Crystal record: Fe3Al3S4O4 (R3m)

The starting structure is that of Fe3O4 (Fd-3m), with half of the Fe replaced by Al and half of the O replaced by S in one ordered arrangement.

GPAW relaxed the cell in PBE, with GPAW's PBE PAW data sets, plane waves to 800 eV, Gaussian smearing of 0.1 eV. A copy was also relaxed with the machine-learned potential PET-OMat-S.

Computing times, on virtual CPUs of a shared server
Method | k-points | One run
PBE (GPAW) | 6×6×6 | 6.2 min on 8 CPUs
PET-OMat-S | n/a | under 1 s on 1 CPU
One run is the wall time to compute the 14-atom cell from scratch, at fixed geometry with those k-points, plus any analysis of its bands, orbitals and charges, which differs between methods.

The density of states is a broadened average over interpolated bands, and can be 20% or more from the value at the Fermi level itself. The formation energy's elemental references include the S8 molecule. Bulk Fe3Al3S4O4 was computed with parallel spins. At its relaxed geometry under PBE, one antiparallel start ends about 70 meV per magnetic atom higher, and no other order was tried.

data_Fe3Al3S4O4
_symmetry_space_group_name_H-M 'R3m'
_symmetry_Int_Tables_number 160
_cell_length_a 6.241
_cell_length_b 6.241
_cell_length_c 16.71
_cell_angle_alpha 90
_cell_angle_beta 90
_cell_angle_gamma 120
loop_
_atom_site_label
_atom_site_fract_x
_atom_site_fract_y
_atom_site_fract_z
O1 0.161 0.322 0.1977
O2 0 0 0.8856
Al1 0 0 0.5145
Al2 0 0 0.1366
Al3 0 0 0.7808
S1 0.3243 0.1621 0.0381
S2 0 0 0.3747
Fe1 0.3008 0.1504 0.2835

Formation energy (eV/atom): PBE gives −1.136
Spin moment per atom (μB): PBE gives 0.74
Volume per atom (Å³): PBE gives 13.42, PET-OMat-S gives 13.99
Bulk modulus (GPa): PET-OMat-S gives 109
Density of states within 0.4 eV of E_F (states/eV per atom): PBE gives 0.44

It has no band gap in PBE, and the states at the Fermi level are mainly Fe d.

At 0 K, PET-OMat-S finds no imaginary vibration at the zone centre.